Monoclinic Rh3Pd2PtO6 from first principles

Rh3Pd2PtO6 was derived from RhPdO2 (R-3m) by replacing 33.3% of the Pd by Pt in an ordered pattern.

Method
Our DFT code relaxed the cell in r2SCAN, with our DFT code's soft PAW datasets, plane waves to 500 eV, Gaussian smearing of 0.1 eV. A copy was also relaxed with the hybrid HSE06 (our DFT code) and PBEsol (our DFT code).

Computing times, on virtual CPUs of a shared AMD EPYC server
Method | k-points | One run
r2SCAN (our DFT code) | 7×7×5 | 83 s on 1 CPU
PBEsol (our DFT code) | 7×7×5 | 51 s on 1 CPU
r2SCAN+rVV10 (VASP) | 7×7×5 | not given
mBEEF (VASP) | 7×7×5 | not given
HSE06 (our DFT code) | 7×7×5 | 56 s on 6 CPUs
HSE12s (our DFT code) | 7×7×5 | 57 s on 6 CPUs
PBEsol+DMFT (w2dynamics) | 8×8×6 | not given
One run is the wall time to compute the 12-atom cell from scratch, at fixed geometry with those k-points, plus any analysis of its bands, orbitals and charges, which differs between methods. DMFT's k-points and times are for primitive cells, which can have fewer atoms, and one run covers its bands and all the iterations of its loop.

HSE06 tends to make a metal's bands too wide and its moments too large, so a GGA is often nearer to measurement. The density of states is a broadened average over interpolated bands, and can be 20% or more from the value at the Fermi level itself.

Structure
The crystal is monoclinic (C2/m). Its primitive cell in extended XYZ format, in Å:
12
Lattice="0.0001 -0.0001 -5.2386 4.5367 0.0001 -2.6194 -1.5123 -6.0489 -0.8732" pbc="T T T"
O 3.024 -4.062 -3.493
O 0 -4.048 -3.492
O 1.512 -4.048 -6.112
O 1.512 -2.001 -2.619
O 3.024 -2.001 -5.239
O 0 -1.987 -5.239
Rh 0 -3.024 -1.747
Rh 1.512 -3.024 -4.366
Rh 3.024 -3.024 -6.984
Pt 0 0 0
Pd 1.512 0 -2.619
Pd 3.025 0 -5.239

Stability
At 0 K, r2SCAN finds no imaginary vibration at the zone centre.

Properties
Formation energy (eV/atom): r2SCAN gives −0.731, HSE06 gives −0.750, PBEsol gives −0.594
Volume per atom (Å³): r2SCAN gives 11.98, HSE06 gives 11.84, PBEsol gives 11.75
Bulk modulus (GPa): PBEsol gives 212
Density of states within 0.4 eV of E_F (states/eV per atom): r2SCAN gives 0.18, HSE06 gives 0.08, PBEsol gives 0.27
Shear modulus (GPa): PBEsol gives 59
Debye temperature from elasticity (K): PBEsol gives 367

It has no band gap in r2SCAN. It has none in HSE06 or HSE12s either. The machine-learned potential MACE-MPA-0 disagrees on the bulk modulus, giving 130 GPa. Dynamical mean-field theory (PBEsol+DMFT in w2dynamics; U = 5.2 eV and J = 0.7 eV on Pd d; U = 4.5 eV and J = 0.67 eV on Rh d; a static U of 8 eV on O p) describes the paramagnet at 600 K. Such results depend on U and J, and some true Mott insulators stay metals. The paramagnet is a Fermi liquid. It has a mass enhancement of 1.1 and no large unscreened d moment.